Relaxed structures: FePd3Ni4

In FePd3Ni4, every Fe atom was replaced by Mn or Pt. Each began in the structure of FePd3Ni4, and the atoms and the lattice relaxed within its symmetry.

PtPd3Ni4 (I4/mmm), spin-polarized, relaxed in HSE06 (doubtful):
{"group": "I4/mmm", "cell": {"a": 3.929, "c": 14.063}, "sites": [["Ni", "8g", 0, 0.5, 0.1247], ["Pd", "2b", 0, 0, 0.5], ["Pd", "4e", 0, 0, 0.2466], ["Pt", "2a", 0, 0, 0]]}
